Relaxed structures: Fe3Co2Pd

In Fe3Co2Pd, every Pd atom was replaced by Mn, Ni or Pt. Each began in the structure of Fe3Co2Pd, and the atoms and the lattice relaxed within its symmetry.

Fe3Co2Ni (Cmmm), spin-polarized, relaxed in PBE (Quantum ESPRESSO):
{"group": "Cmmm", "cell": {"a": 3.916, "b": 11.749, "c": 3.0}, "sites": [["Co", "4j", 0, 0.1646, 0.5], ["Fe", "2a", 0, 0, 0], ["Fe", "4i", 0, 0.3321, 0], ["Ni", "2c", 0, 0.5, 0.5]]}

Fe3Co2Pt (Cmmm), spin-polarized, unstable to distortion according to a learned potential, relaxed in PBE (Quantum ESPRESSO):
{"group": "Cmmm", "cell": {"a": 3.941, "b": 11.651, "c": 3.253}, "sites": [["Co", "4j", 0, 0.1653, 0.5], ["Fe", "2a", 0, 0, 0], ["Fe", "4i", 0, 0.325, 0], ["Pt", "2c", 0, 0.5, 0.5]]}

Fe3Co2Ni (Cmmm), held on the lattice of Fe3Co2Pd, spin-polarized, relaxed in PBE (Quantum ESPRESSO):
{"group": "Cmmm", "cell": {"a": 4.018, "b": 11.936, "c": 3.105}, "sites": [["Co", "4j", 0, 0.1646, 0.5], ["Fe", "2a", 0, 0, 0], ["Fe", "4i", 0, 0.3321, 0], ["Ni", "2c", 0, 0.5, 0.5]]}
